RbLiH2O2 (Pm)

RbLiH2O2 was modelled from NaLiH2O2 (Pm; itself made from NaOH by substitution) by replacing Na by Rb.

VASP relaxed the cell in PBEsol, with PBE PAW potentials (H, Li_sv, O, Rb_sv), a 520 eV cutoff, Gaussian smearing of 0.1 eV. That geometry also served for the hybrid HSE06@PBE (GPAW). A copy was also relaxed with the machine-learned potential MACE-MPA-0.

Computing times, on virtual CPUs of a shared server
Method | k-points | One run
PBEsol (VASP) | 8×7×5 | not given
HSE06@PBE (GPAW) | 4×4×3 | 84 s on 2 CPUs
MACE-MPA-0 | n/a | under 1 s on 1 CPU
One run is the wall time to compute the 6-atom cell from scratch, at fixed geometry with those k-points, plus any analysis of its bands, orbitals and charges, which differs between methods.

The cell's proportions changed by 45% as it relaxed. A machine-learned potential finds that this structure, once disturbed, distorts and gains at least 15 meV per atom.

The crystal is monoclinic, Pm (No. 6), with a = 4.492 Å, b = 3.603 Å, c = 5.218 Å, β = 102.9°. Its sites are H 1a (0.452, 0, 0.560), 1b (0.440, 1/2, 0.414); Li 1b (0.371, 1/2, 0.871); O 1b (0.425, 1/2, 0.225), 1a (0.400, 0, 0.732); Rb 1a (0.912, 0, 0.198).

Property | Method and value
Band gap (eV) | PBEsol gives 2.99, HSE06@PBE gives 4.75
Formation energy (eV/atom) | PBEsol gives −1.413, MACE-MPA-0 gives −1.467
Volume per atom (Å³) | PBEsol gives 13.72, MACE-MPA-0 gives 15.03
Harmonic-mean electron mass (m_e) | PBEsol gives 0.526
Harmonic-mean hole mass (m_e) | PBEsol gives 1.46

In PBEsol the gap is direct; the valence edge is mainly O p; the conduction edge is mainly O s and Rb s.

At 0 K, MACE-MPA-0 finds it unstable, with imaginary vibration at the zone centre (down to 332i cm⁻¹).